Relaxed structures: TiNb2Mo3

In TiNb2Mo3, one Nb atom in 8 was replaced by Cr, Hf or Ta. All runs used one cell of 24 atoms, in which the atoms and the lattice relaxed.

TiNb2Mo3 (P4/mmm), relaxed in PBEsol (our DFT code):
{"group": "P4/mmm", "cell": {"a": 3.175, "c": 9.498}, "sites": [["Mo", "1d", 0.5, 0.5, 0.5], ["Mo", "2h", 0.5, 0.5, 0.1646], ["Nb", "2g", 0, 0, 0.3311], ["Ti", "1a", 0, 0, 0]]}

TiNb2Mo3 (P4/mmm), relaxed in BEEF-vdW (VASP):
{"group": "P4/mmm", "cell": {"a": 3.216, "c": 9.618}, "sites": [["Mo", "1d", 0.5, 0.5, 0.5], ["Mo", "2h", 0.5, 0.5, 0.1646], ["Nb", "2g", 0, 0, 0.3311], ["Ti", "1a", 0, 0, 0]]}

TiNb2Mo3 (P4/mmm), relaxed in r2SCAN+rVV10 (our DFT code):
{"group": "P4/mmm", "cell": {"a": 3.193, "c": 9.551}, "sites": [["Mo", "1d", 0.5, 0.5, 0.5], ["Mo", "2h", 0.5, 0.5, 0.165], ["Nb", "2g", 0, 0, 0.331], ["Ti", "1a", 0, 0, 0]]}

Cr substituting for Nb in TiNb2Mo3 (P4/mmm), 1 in 8, relaxed in r2SCAN (our DFT code):
{"group": "I4mm", "cell": {"a": 6.364, "c": 19.068}, "sites": [["Cr", "2a", 0, 0, 0.1656], ["Mo", "8c", 0.2449, 0.2449, 0.0845], ["Mo", "8c", 0.2466, 0.2466, 0.2483], ["Mo", "8c", 0.2498, 0.2498, 0.4174], ["Nb", "2a", 0, 0, 0.3326], ["Nb", "2a", 0, 0, 0.6652], ["Nb", "2a", 0, 0, 0.8346], ["Nb", "4b", 0, 0.5, 0.1656], ["Nb", "4b", 0, 0.5, 0.3342], ["Ti", "2a", 0, 0, 0.0018], ["Ti", "2a", 0, 0, 0.5], ["Ti", "4b", 0, 0.5, 0]]}

Cr substituting for Nb in TiNb2Mo3 (P4/mmm), 1 in 8, relaxed in PBEsol (our DFT code):
{"group": "I4mm", "cell": {"a": 6.314, "c": 18.919}, "sites": [["Cr", "2a", 0, 0, 0.1657], ["Mo", "8c", 0.2454, 0.2454, 0.0841], ["Mo", "8c", 0.2468, 0.2468, 0.2483], ["Mo", "8c", 0.2498, 0.2498, 0.4176], ["Nb", "2a", 0, 0, 0.3326], ["Nb", "2a", 0, 0, 0.6652], ["Nb", "2a", 0, 0, 0.8345], ["Nb", "4b", 0, 0.5, 0.1656], ["Nb", "4b", 0, 0.5, 0.3342], ["Ti", "2a", 0, 0, 0.0019], ["Ti", "2a", 0, 0, 0.5], ["Ti", "4b", 0, 0.5, 0]]}

Cr substituting for Nb in TiNb2Mo3 (P4/mmm), 1 in 8, relaxed in BEEF-vdW (VASP):
{"group": "I4mm", "cell": {"a": 6.396, "c": 19.158}, "sites": [["Cr", "2a", 0, 0, 0.1658], ["Mo", "8c", 0.2453, 0.2453, 0.0841], ["Mo", "8c", 0.2467, 0.2467, 0.2484], ["Mo", "8c", 0.2499, 0.2499, 0.4176], ["Nb", "2a", 0, 0, 0.3328], ["Nb", "2a", 0, 0, 0.6652], ["Nb", "2a", 0, 0, 0.8343], ["Nb", "4b", 0, 0.5, 0.1656], ["Nb", "4b", 0, 0.5, 0.3341], ["Ti", "2a", 0, 0, 0.0016], ["Ti", "2a", 0, 0, 0.5002], ["Ti", "4b", 0, 0.5, 0.0001]]}

Cr substituting for Nb in TiNb2Mo3 (P4/mmm), 1 in 8, relaxed in r2SCAN+rVV10 (our DFT code):
{"group": "I4mm", "cell": {"a": 6.348, "c": 19.021}, "sites": [["Cr", "2a", 0, 0, 0.1656], ["Mo", "8c", 0.245, 0.245, 0.0844], ["Mo", "8c", 0.2466, 0.2466, 0.2483], ["Mo", "8c", 0.2498, 0.2498, 0.4174], ["Nb", "2a", 0, 0, 0.3327], ["Nb", "2a", 0, 0, 0.6652], ["Nb", "2a", 0, 0, 0.8346], ["Nb", "4b", 0, 0.5, 0.1656], ["Nb", "4b", 0, 0.5, 0.3342], ["Ti", "2a", 0, 0, 0.0018], ["Ti", "2a", 0, 0, 0.5001], ["Ti", "4b", 0, 0.5, 0]]}

Hf substituting for Nb in TiNb2Mo3 (P4/mmm), 1 in 8, relaxed in r2SCAN (our DFT code):
{"group": "I4mm", "cell": {"a": 6.414, "c": 19.197}, "sites": [["Hf", "2a", 0, 0, 0.1653], ["Mo", "8c", 0.2464, 0.2464, 0.5815], ["Mo", "8c", 0.2475, 0.2475, 0.7509], ["Mo", "8c", 0.2499, 0.2499, 0.4175], ["Nb", "2a", 0, 0, 0.3341], ["Nb", "2a", 0, 0, 0.6656], ["Nb", "2a", 0, 0, 0.8351], ["Nb", "4b", 0, 0.5, 0.1655], ["Nb", "4b", 0, 0.5, 0.3347], ["Ti", "2a", 0, 0, 0.0003], ["Ti", "2a", 0, 0, 0.4993], ["Ti", "4b", 0, 0.5, 0.4999]]}

Hf substituting for Nb in TiNb2Mo3 (P4/mmm), 1 in 8, relaxed in PBEsol (our DFT code):
{"group": "I4mm", "cell": {"a": 6.365, "c": 19.021}, "sites": [["Hf", "2a", 0, 0, 0.1654], ["Mo", "8c", 0.2469, 0.2469, 0.5814], ["Mo", "8c", 0.2477, 0.2477, 0.7509], ["Mo", "8c", 0.2499, 0.2499, 0.4177], ["Nb", "2a", 0, 0, 0.3343], ["Nb", "2a", 0, 0, 0.6656], ["Nb", "2a", 0, 0, 0.835], ["Nb", "4b", 0, 0.5, 0.1655], ["Nb", "4b", 0, 0.5, 0.3347], ["Ti", "2a", 0, 0, 0.0001], ["Ti", "2a", 0, 0, 0.4994], ["Ti", "4b", 0, 0.5, 0.4999]]}

Hf substituting for Nb in TiNb2Mo3 (P4/mmm), 1 in 8, relaxed in BEEF-vdW (VASP):
{"group": "I4mm", "cell": {"a": 6.447, "c": 19.279}, "sites": [["Hf", "2a", 0, 0, 0.1654], ["Mo", "8c", 0.2466, 0.2466, 0.5813], ["Mo", "8c", 0.2476, 0.2476, 0.7509], ["Mo", "8c", 0.2499, 0.2499, 0.4178], ["Nb", "2a", 0, 0, 0.3341], ["Nb", "2a", 0, 0, 0.6657], ["Nb", "2a", 0, 0, 0.835], ["Nb", "4b", 0, 0.5, 0.1656], ["Nb", "4b", 0, 0.5, 0.3347], ["Ti", "2a", 0, 0, 0.0002], ["Ti", "2a", 0, 0, 0.4993], ["Ti", "4b", 0, 0.5, 0.4999]]}

Hf substituting for Nb in TiNb2Mo3 (P4/mmm), 1 in 8, relaxed in r2SCAN+rVV10 (our DFT code):
{"group": "I4mm", "cell": {"a": 6.398, "c": 19.147}, "sites": [["Hf", "2a", 0, 0, 0.1653], ["Mo", "8c", 0.2466, 0.2466, 0.5815], ["Mo", "8c", 0.2476, 0.2476, 0.7509], ["Mo", "8c", 0.2499, 0.2499, 0.4176], ["Nb", "2a", 0, 0, 0.3341], ["Nb", "2a", 0, 0, 0.6656], ["Nb", "2a", 0, 0, 0.8351], ["Nb", "4b", 0, 0.5, 0.1655], ["Nb", "4b", 0, 0.5, 0.3347], ["Ti", "2a", 0, 0, 0.0003], ["Ti", "2a", 0, 0, 0.4993], ["Ti", "4b", 0, 0.5, 0.4999]]}

Ta substituting for Nb in TiNb2Mo3 (P4/mmm), 1 in 8, relaxed in r2SCAN (our DFT code):
{"group": "I4mm", "cell": {"a": 6.401, "c": 19.149}, "sites": [["Mo", "8c", 0.2496, 0.2496, 0.5825], ["Mo", "8c", 0.2498, 0.2498, 0.75], ["Mo", "8c", 0.2499, 0.2499, 0.4175], ["Nb", "2a", 0, 0, 0.3339], ["Nb", "2a", 0, 0, 0.6655], ["Nb", "2a", 0, 0, 0.8348], ["Nb", "4b", 0, 0.5, 0.1655], ["Nb", "4b", 0, 0.5, 0.3346], ["Ta", "2a", 0, 0, 0.1655], ["Ti", "2a", 0, 0, 0.0006], ["Ti", "2a", 0, 0, 0.4997], ["Ti", "4b", 0, 0.5, 0.4999]]}

Ta substituting for Nb in TiNb2Mo3 (P4/mmm), 1 in 8, relaxed in PBEsol (our DFT code):
{"group": "I4mm", "cell": {"a": 6.351, "c": 18.993}, "sites": [["Mo", "8c", 0.2497, 0.2497, 0.5823], ["Mo", "8c", 0.2497, 0.2497, 0.7501], ["Mo", "8c", 0.2499, 0.2499, 0.4177], ["Nb", "2a", 0, 0, 0.334], ["Nb", "2a", 0, 0, 0.6655], ["Nb", "2a", 0, 0, 0.8347], ["Nb", "4b", 0, 0.5, 0.1655], ["Nb", "4b", 0, 0.5, 0.3345], ["Ta", "2a", 0, 0, 0.1656], ["Ti", "2a", 0, 0, 0.0004], ["Ti", "2a", 0, 0, 0.4997], ["Ti", "4b", 0, 0.5, 0.4999]]}

Ta substituting for Nb in TiNb2Mo3 (P4/mmm), 1 in 8, relaxed in BEEF-vdW (VASP):
{"group": "I4mm", "cell": {"a": 6.433, "c": 19.237}, "sites": [["Mo", "8c", 0.2496, 0.2496, 0.5822], ["Mo", "8c", 0.2497, 0.2497, 0.7501], ["Mo", "8c", 0.2499, 0.2499, 0.4177], ["Nb", "2a", 0, 0, 0.3339], ["Nb", "2a", 0, 0, 0.6655], ["Nb", "2a", 0, 0, 0.8347], ["Nb", "4b", 0, 0.5, 0.1656], ["Nb", "4b", 0, 0.5, 0.3345], ["Ta", "2a", 0, 0, 0.1656], ["Ti", "2a", 0, 0, 0.0005], ["Ti", "2a", 0, 0, 0.4997], ["Ti", "4b", 0, 0.5, 0.4999]]}

Ta substituting for Nb in TiNb2Mo3 (P4/mmm), 1 in 8, relaxed in r2SCAN+rVV10 (our DFT code):
{"group": "I4mm", "cell": {"a": 6.385, "c": 19.101}, "sites": [["Mo", "8c", 0.2497, 0.2497, 0.5824], ["Mo", "8c", 0.2498, 0.2498, 0.75], ["Mo", "8c", 0.2499, 0.2499, 0.4175], ["Nb", "2a", 0, 0, 0.334], ["Nb", "2a", 0, 0, 0.6655], ["Nb", "2a", 0, 0, 0.8348], ["Nb", "4b", 0, 0.5, 0.1655], ["Nb", "4b", 0, 0.5, 0.3346], ["Ta", "2a", 0, 0, 0.1655], ["Ti", "2a", 0, 0, 0.0006], ["Ti", "2a", 0, 0, 0.4997], ["Ti", "4b", 0, 0.5, 0.4999]]}
